Relaxed structures from a DFT study of interstitial N in MgF2 (P42/mnm)

They can include metastable forms and reference structures, such as a clean host or a free molecule. Learned potentials proposed many of the starting structures, and made any amorphous part.

A periodic cell (F52Mg26N, charge -3), relaxed in DD-RSH-CAM:
79
Lattice="9.2388 0 -3.0447 0 4.6194 -9.1341 4.6194 9.2388 0" pbc="T T T"
F 8.351 9.962 -10.785
F 10.213 12.968 -10.76
Mg 6.912 6.905 -10.658
Mg 11.566 11.585 -10.665
F 8.334 5.541 -10.623
F 10.275 8.393 -10.435
F 8.243 12.032 -9.348
F 6.025 10.722 -9.18
Mg 9.16 4.612 -9.098
Mg 0.236 4.712 -9.11
Mg 4.273 4.763 -9.126
F 6.007 6.027 -9.149
F 10.635 5.971 -9.055
F 3.227 7.804 -9.13
F 7.813 7.817 -9.123
Mg 4.617 9.261 -9.114
Mg 9.217 9.302 -9.129
F 10.669 10.659 -9.13
F 12.334 12.505 -9.051
N 2.234 4.977 -8.871
Mg 6.93 12.36 -7.951
Mg 2.293 6.654 -7.676
F 5.448 3.709 -7.568
F 8.31 5.547 -7.602
Mg 6.87 6.918 -7.613
F 10.152 8.327 -7.595
F 5.536 8.357 -7.605
F 8.398 10.089 -7.591
F 12.92 10.137 -7.564
F 3.716 10.154 -7.601
Mg 11.478 11.563 -7.604
F 5.146 12.69 -7.42
F 4.112 5.877 -7.323
F 7.823 3.221 -6.093
F 3.152 3.327 -6.148
Mg 9.256 4.667 -6.103
F 10.646 6.081 -6.135
F 7.842 7.813 -6.092
Mg 4.611 9.246 -6.07
Mg 9.221 9.232 -6.121
F 10.663 10.632 -6.072
Mg 4.682 4.641 -6.038
F 6.192 5.947 -6.018
F 3.229 7.88 -5.999
F 5.972 10.553 -5.862
F 10.298 3.876 -4.77
Mg 2.303 2.305 -4.569
Mg 6.985 2.282 -4.578
F 0.855 3.719 -4.563
F 5.541 3.673 -4.584
F 8.396 5.501 -4.56
Mg 7.002 6.885 -4.55
Mg 11.571 6.898 -4.568
Mg 2.324 6.955 -4.59
F 5.525 8.255 -4.571
F 10.155 8.299 -4.616
F 8.381 10.125 -4.595
F 12.998 10.102 -4.601
F 3.771 5.551 -4.528
F 3.274 3.229 -3.209
F 6.116 1.361 -3.109
F 9.943 2.316 -3.112
F 7.707 3.254 -3.059
F 6.077 5.932 -3.09
F 3.19 7.829 -3.056
F 7.878 7.816 -3.08
F 12.452 7.828 -3.091
Mg 4.632 9.182 -3.066
Mg 9.326 9.214 -3.099
F 1.431 1.338 -2.989
Mg 9.444 4.297 -3.038
Mg 4.622 4.565 -3.04
F 10.708 5.966 -3.042
F 3.941 1.049 -1.747
F 5.469 8.128 -1.714
Mg 6.995 6.828 -1.583
F 5.528 3.712 -1.497
F 3.738 5.51 -1.539
Mg 2.235 1.887 -1.243

A periodic cell (F52Mg26N, charge -3), relaxed in DD-RSH-CAM:
79
Lattice="9.2388 0 -3.0447 0 4.6194 -9.1341 4.6194 9.2388 0" pbc="T T T"
F 11.156 10.219 -11.864
F 10.307 12.728 -10.916
Mg 7.049 6.945 -10.681
F 8.385 10.113 -10.663
F 8.346 5.439 -10.633
F 10.064 8.258 -10.571
Mg 11.693 11.484 -10.588
Mg 9.283 4.583 -9.116
Mg 4.31 5.801 -9.107
F 1.26 5.898 -9.139
F 10.636 6.007 -9.114
F 6.176 6.055 -9.141
N 3.436 7.524 -9.109
F 7.92 7.809 -9.104
Mg 4.487 9.134 -9.103
Mg 9.273 9.236 -9.116
F 5.991 10.541 -9.137
F 10.707 10.582 -9.074
F 7.73 12.306 -9.103
F 12.514 12.417 -9.078
Mg 4.604 13.744 -9.136
F 8.355 5.482 -7.617
Mg 7.01 6.931 -7.578
Mg 2.303 6.978 -7.63
F 10.18 8.302 -7.598
F 12.994 10.037 -7.6
F 8.358 10.066 -7.579
Mg 6.92 11.466 -7.606
Mg 11.594 11.49 -7.589
F 5.502 12.863 -7.568
F 5.762 8.38 -7.489
F 5.71 3.643 -7.393
F 3.611 5.325 -7.41
F 3.94 10.192 -7.434
F 10.695 5.901 -6.234
F 5.936 6.095 -6.164
F 8.004 2.97 -6.128
Mg 4.678 4.499 -6.074
Mg 9.197 4.578 -6.075
Mg 4.709 9.129 -6.054
Mg 9.306 9.204 -6.072
F 10.681 10.604 -6.076
F 3.246 3.09 -6.049
F 7.956 7.725 -6.034
F 3.248 7.799 -5.998
F 6.095 10.576 -6.017
F 7.779 5.051 -4.852
Mg 7.009 2.286 -4.563
F 0.921 3.662 -4.574
F 10.112 3.713 -4.611
F 3.78 5.443 -4.566
Mg 6.997 6.778 -4.56
Mg 2.375 6.861 -4.563
F 10.329 8.461 -4.624
F 12.939 10.037 -4.565
F 8.372 10.052 -4.559
Mg 2.338 2.231 -4.532
F 5.54 3.61 -4.533
Mg 11.394 6.735 -4.485
F 5.583 8.26 -4.529
F 9.532 6.26 -4.126
F 7.977 3.138 -3.051
F 3.224 3.174 -3.109
F 12.522 7.708 -3.069
F 7.787 7.772 -3.057
Mg 9.331 9.086 -3.055
F 1.392 1.368 -3.031
F 6.1 1.38 -3.023
Mg 4.649 4.549 -3.018
Mg 9.406 4.665 -3.043
F 6.03 5.984 -3.031
F 3.23 7.746 -3.046
Mg 4.63 9.152 -3.027
F 3.707 0.732 -1.708
F 5.727 3.728 -1.638
F 3.727 5.494 -1.6
Mg 2.312 2.357 -1.471
Mg 6.941 6.877 -1.499
F 5.517 8.257 -1.528

A periodic cell (F52Mg26N, charge -2, net moment 1 μB), relaxed in HSE06:
79
Lattice="9.2388 0 -3.0447 0 4.6194 -9.1341 4.6194 9.2388 0" pbc="T T T"
Mg 6.918 6.981 -10.667
F 8.153 5.487 -10.596
F 10.111 8.504 -10.572
Mg 11.52 11.607 -10.632
F 10.115 13.027 -10.624
F 8.534 11.351 -9.293
Mg 9.194 4.679 -9.159
Mg 9.088 9.471 -9.153
Mg 0.02 4.629 -9.135
Mg 4.472 4.724 -9.11
N 1.252 6.144 -9.134
F 5.951 6.106 -9.116
F 10.593 6.069 -9.077
F 7.796 7.907 -9.121
F 3.265 7.987 -9.139
Mg 4.634 9.319 -9.133
F 10.816 10.562 -9.107
F 6.008 10.703 -9.132
F 12.385 12.528 -9.078
F 7.304 13.162 -9.02
Mg 6.973 11.665 -7.682
F 5.45 3.757 -7.616
F 8.275 5.584 -7.622
Mg 2.222 7.011 -7.642
Mg 6.892 6.995 -7.603
Mg 11.493 7.02 -7.638
F 5.525 8.408 -7.581
F 10.078 8.409 -7.621
F 3.723 10.243 -7.627
F 12.947 10.208 -7.571
Mg 11.507 11.589 -7.609
F 3.783 5.725 -7.513
F 5.34 12.836 -7.515
F 8.123 10.04 -7.387
F 3.202 3.295 -6.096
F 7.79 3.265 -6.096
Mg 4.596 4.696 -6.076
Mg 9.192 4.692 -6.124
F 6.024 6.05 -6.068
F 10.58 6.114 -6.103
F 3.18 7.932 -6.08
Mg 9.205 9.23 -6.056
Mg 4.583 9.33 -6.085
F 5.979 10.715 -6.071
F 10.551 10.698 -6.113
F 7.842 7.799 -6.031
F 10.178 3.85 -4.678
F 12.781 10.059 -4.654
Mg 6.896 2.298 -4.592
Mg 2.279 2.361 -4.586
F 0.872 3.778 -4.571
F 5.508 3.753 -4.57
F 8.293 5.537 -4.584
F 3.664 5.584 -4.562
Mg 11.528 6.969 -4.565
F 5.515 8.373 -4.593
Mg 6.903 6.945 -4.524
F 10.129 8.37 -4.543
F 8.31 10.183 -4.547
F 1.384 1.431 -3.111
F 5.97 1.46 -3.061
F 7.878 3.101 -3.128
F 3.194 3.278 -3.075
Mg 9.257 4.533 -3.093
F 5.925 6.101 -3.08
F 3.165 7.871 -3.08
Mg 4.589 4.674 -3.045
F 10.579 6.072 -3.032
F 7.841 7.878 -3.02
F 12.396 7.87 -3.044
Mg 4.619 9.26 -3.03
Mg 9.228 9.293 -3.025
F 8.012 5.261 -1.849
F 3.759 1.04 -1.582
F 5.422 8.222 -1.6
Mg 2.253 2.345 -1.495
F 5.524 3.771 -1.545
F 3.683 5.587 -1.531
Mg 7.013 6.974 -1.456

A periodic cell (F52Mg26N, net moment 1 μB), relaxed in HSE06:
79
Lattice="9.2388 0 -3.0447 0 4.6194 -9.1341 4.6194 9.2388 0" pbc="T T T"
F 8.26 5.484 -10.654
Mg 6.913 6.93 -10.679
F 10.172 8.282 -10.676
F 8.326 10.118 -10.68
F 10.112 12.947 -10.661
Mg 11.484 11.508 -10.641
Mg 9.231 4.611 -9.17
F 6.023 6.031 -9.16
F 10.678 6.022 -9.159
F 7.821 7.835 -9.156
Mg 9.223 9.214 -9.153
F 6.028 10.622 -9.162
Mg 4.616 4.658 -9.132
F 3.218 7.843 -9.15
Mg 4.622 9.248 -9.148
F 10.619 10.603 -9.132
F 12.418 12.446 -9.147
F 7.853 12.454 -9.147
F 2.029 5.448 -8.663
F 8.313 5.533 -7.66
F 5.528 3.704 -7.631
Mg 6.912 6.927 -7.623
Mg 11.537 6.92 -7.604
F 5.509 8.328 -7.614
F 10.129 8.32 -7.626
F 3.686 10.129 -7.62
F 8.306 10.144 -7.643
F 12.953 10.167 -7.614
Mg 11.536 11.544 -7.629
Mg 6.912 11.558 -7.646
F 5.378 12.825 -7.64
F 3.968 5.697 -7.51
Mg 2.473 7.03 -7.517
F 7.822 3.209 -6.1
F 3.196 3.276 -6.15
Mg 4.68 4.613 -6.075
Mg 9.187 4.634 -6.133
F 6.106 5.992 -6.061
F 10.592 6.018 -6.134
F 7.828 7.855 -6.116
Mg 9.217 9.246 -6.114
Mg 4.646 9.281 -6.082
F 6.04 10.646 -6.118
F 10.579 10.664 -6.137
F 3.237 7.911 -6.004
F 10.174 3.808 -4.652
F 12.758 10.021 -4.67
Mg 2.309 2.337 -4.625
Mg 6.893 2.284 -4.601
F 0.891 3.721 -4.603
F 5.539 3.706 -4.561
F 8.324 5.532 -4.571
F 3.734 5.55 -4.584
Mg 6.953 6.949 -4.572
Mg 11.473 6.875 -4.599
F 5.544 8.338 -4.576
F 10.108 8.315 -4.589
F 8.328 10.174 -4.593
F 1.397 1.426 -3.123
F 6.004 1.395 -3.06
F 7.85 3.173 -3.084
F 3.243 3.271 -3.143
Mg 9.229 4.58 -3.073
Mg 4.638 4.658 -3.062
F 6.038 6.027 -3.058
F 12.325 7.75 -3.059
Mg 13.622 9.116 -3.083
Mg 4.618 9.229 -3.058
Mg 9.224 9.249 -3.063
F 10.591 5.983 -3.04
F 3.209 7.798 -3.049
F 7.83 7.858 -3.039
F 3.725 0.965 -1.556
Mg 2.356 2.433 -1.647
F 5.517 3.716 -1.545
F 3.68 5.507 -1.536
Mg 6.936 6.927 -1.534
F 5.466 8.263 -1.533
N 1.056 1.421 -0.392

A periodic cell (F52Mg26N, charge -2, net moment 1 μB), relaxed in DD-RSH-CAM:
79
Lattice="9.2388 0 -3.0447 0 4.6194 -9.1341 4.6194 9.2388 0" pbc="T T T"
Mg 6.907 6.976 -10.662
F 8.171 5.512 -10.582
F 10.102 8.512 -10.588
Mg 11.528 11.606 -10.633
F 10.103 13.018 -10.62
F 8.512 11.294 -9.308
Mg 9.19 4.687 -9.153
Mg 9.08 9.485 -9.172
Mg 0.039 4.629 -9.133
Mg 4.462 4.725 -9.107
N 1.276 6.145 -9.132
F 5.957 6.117 -9.113
F 10.594 6.083 -9.063
F 7.77 7.911 -9.124
F 3.27 7.999 -9.141
Mg 4.632 9.322 -9.134
F 10.811 10.591 -9.113
F 6.011 10.707 -9.129
F 12.387 12.526 -9.08
F 7.324 13.117 -9.015
Mg 6.964 11.662 -7.672
F 5.434 3.755 -7.624
F 8.28 5.584 -7.616
Mg 2.225 7.02 -7.631
Mg 6.888 7 -7.606
Mg 11.489 7.021 -7.628
F 5.518 8.415 -7.579
F 10.086 8.41 -7.597
F 3.729 10.237 -7.618
F 12.947 10.193 -7.58
Mg 11.509 11.585 -7.61
F 3.778 5.695 -7.515
F 5.348 12.867 -7.508
F 8.147 10.049 -7.381
F 3.191 3.285 -6.09
F 7.777 3.259 -6.105
Mg 4.593 4.693 -6.077
Mg 9.193 4.691 -6.125
F 6.018 6.057 -6.074
F 10.595 6.107 -6.096
F 3.179 7.917 -6.08
Mg 9.201 9.231 -6.056
Mg 4.59 9.322 -6.084
F 5.984 10.716 -6.065
F 10.569 10.699 -6.107
F 7.822 7.806 -6.033
F 10.147 3.84 -4.673
F 12.804 10.082 -4.66
Mg 6.893 2.295 -4.591
Mg 2.278 2.36 -4.584
F 0.863 3.786 -4.57
F 5.491 3.753 -4.576
F 8.298 5.54 -4.6
F 3.676 5.577 -4.561
Mg 11.532 6.971 -4.564
F 5.503 8.376 -4.586
Mg 6.9 6.946 -4.531
F 10.12 8.369 -4.544
F 8.32 10.174 -4.542
F 1.385 1.443 -3.119
F 5.976 1.448 -3.058
F 7.843 3.112 -3.129
F 3.185 3.274 -3.068
Mg 9.241 4.535 -3.104
F 5.939 6.091 -3.092
F 3.159 7.868 -3.072
Mg 4.592 4.679 -3.047
F 10.605 6.077 -3.042
F 7.833 7.869 -3.02
F 12.403 7.869 -3.04
Mg 4.616 9.264 -3.031
Mg 9.229 9.286 -3.025
F 8.034 5.268 -1.868
F 3.76 1.015 -1.579
F 5.426 8.242 -1.606
Mg 2.26 2.349 -1.502
F 5.514 3.778 -1.549
F 3.696 5.591 -1.533
Mg 7.023 6.972 -1.45
